Relaxed structures: Mg3Zn2O5

Biaxial strain was applied to Mg3Zn2O5 in the (0001) plane. Positive strain is tensile. Indices refer to the conventional cell of the ordered crystal (R-3m). On the cubic axes of the simpler crystal in which Mg and Zn aren't told apart, (0001) is of the type {111}. The atoms and the rest of the lattice relaxed, so that the only stress is the imposed one.

Mg3Zn2O5 (R-3m), -1.5% biaxial strain in the (0001) plane, relaxed in PBE:
{"group": "R-3m", "cell": {"a": 2.986, "c": 37.381}, "sites": [["Mg", "3a", 0, 0, 0], ["Mg", "6c", 0, 0, 0.3992], ["O", "3b", 0, 0, 0.5], ["O", "6c", 0, 0, 0.0981], ["O", "6c", 0, 0, 0.3004], ["Zn", "6c", 0, 0, 0.2008]]}

Mg3Zn2O5 (R-3m), -3% biaxial strain in the (0001) plane, relaxed in PBE:
{"group": "R-3m", "cell": {"a": 2.94, "c": 37.673}, "sites": [["Mg", "3a", 0, 0, 0], ["Mg", "6c", 0, 0, 0.399], ["O", "3b", 0, 0, 0.5], ["O", "6c", 0, 0, 0.0978], ["O", "6c", 0, 0, 0.3005], ["Zn", "6c", 0, 0, 0.2009]]}

Mg3Zn2O5 (R-3m), -4.5% biaxial strain in the (0001) plane, relaxed in PBE:
{"group": "R-3m", "cell": {"a": 2.895, "c": 37.97}, "sites": [["Mg", "3a", 0, 0, 0], ["Mg", "6c", 0, 0, 0.3988], ["O", "3b", 0, 0, 0.5], ["O", "6c", 0, 0, 0.0976], ["O", "6c", 0, 0, 0.3006], ["Zn", "6c", 0, 0, 0.201]]}

Mg3Zn2O5 (R-3m), -4.5% biaxial strain in the (0001) plane, other dimensions held, relaxed in PBE:
{"group": "R-3m", "cell": {"a": 2.895, "c": 37.092}, "sites": [["Mg", "3a", 0, 0, 0], ["Mg", "6c", 0, 0, 0.3989], ["O", "3b", 0, 0, 0.5], ["O", "6c", 0, 0, 0.0976], ["O", "6c", 0, 0, 0.3006], ["Zn", "6c", 0, 0, 0.201]]}
